Relaxed structures: Sr2ZrMnO6

In Sr2ZrMnO6, a fraction x of the Sr atoms was replaced by Ba. Every composition used one cell of 10 atoms with 2 of these sites, and the atoms and the lattice relaxed.

Sr2ZrMnO6 (Fm-3m), spin-polarized, not the ground state, relaxed in HSE06 (our DFT code):
{"group": "Fm-3m", "cell": {"a": 7.891}, "sites": [["Mn", "4a", 0, 0, 0], ["O", "24e", 0, 0, 0.2391], ["Sr", "8c", 0.25, 0.25, 0.25], ["Zr", "4b", 0, 0, 0.5]]}

Sr2ZrMnO6 (Fm-3m), spin-polarized, not the ground state, relaxed in PBEsol (our DFT code):
{"group": "Fm-3m", "cell": {"a": 7.874}, "sites": [["Mn", "4a", 0, 0, 0], ["O", "24e", 0, 0, 0.2389], ["Sr", "8c", 0.25, 0.25, 0.25], ["Zr", "4b", 0, 0, 0.5]]}

Sr2ZrMnO6 (Fm-3m), spin-polarized, not the ground state, relaxed in LDA+U (VASP):
{"group": "Fm-3m", "cell": {"a": 7.833}, "sites": [["Mn", "4a", 0, 0, 0], ["O", "24e", 0, 0, 0.2394], ["Sr", "8c", 0.25, 0.25, 0.25], ["Zr", "4b", 0, 0, 0.5]]}

BaSrZrMnO6 (F-43m), spin-polarized, not the ground state, relaxed in PBEsol (our DFT code):
{"group": "F-43m", "cell": {"a": 7.949}, "sites": [["Ba", "4d", 0.25, 0.25, 0.75], ["Mn", "4a", 0, 0, 0], ["O", "24f", 0, 0, 0.2391], ["Sr", "4c", 0.25, 0.25, 0.25], ["Zr", "4b", 0, 0, 0.5]]}

BaSrZrMnO6 (F-43m), spin-polarized, not the ground state, relaxed in r2SCAN (our DFT code):
{"group": "F-43m", "cell": {"a": 7.997}, "sites": [["Ba", "4d", 0.25, 0.25, 0.75], ["Mn", "4a", 0, 0, 0], ["O", "24f", 0, 0, 0.2392], ["Sr", "4c", 0.25, 0.25, 0.25], ["Zr", "4b", 0, 0, 0.5]]}

BaSrZrMnO6 (F-43m), spin-polarized, not the ground state, relaxed in LDA+U (VASP):
{"group": "F-43m", "cell": {"a": 7.907}, "sites": [["Ba", "4d", 0.25, 0.25, 0.75], ["Mn", "4a", 0, 0, 0], ["O", "24f", 0, 0, 0.2396], ["Sr", "4c", 0.25, 0.25, 0.25], ["Zr", "4b", 0, 0, 0.5]]}

Ba2ZrMnO6 (Fm-3m), spin-polarized, not the ground state, relaxed in PBEsol (our DFT code):
{"group": "Fm-3m", "cell": {"a": 8.018}, "sites": [["Ba", "8c", 0.25, 0.25, 0.25], ["Mn", "4a", 0, 0, 0], ["O", "24e", 0, 0, 0.2393], ["Zr", "4b", 0, 0, 0.5]]}

Ba2ZrMnO6 (Fm-3m), spin-polarized, not the ground state, relaxed in LDA+U (VASP):
{"group": "Fm-3m", "cell": {"a": 7.976}, "sites": [["Ba", "8c", 0.25, 0.25, 0.25], ["Mn", "4a", 0, 0, 0], ["O", "24e", 0, 0, 0.2398], ["Zr", "4b", 0, 0, 0.5]]}
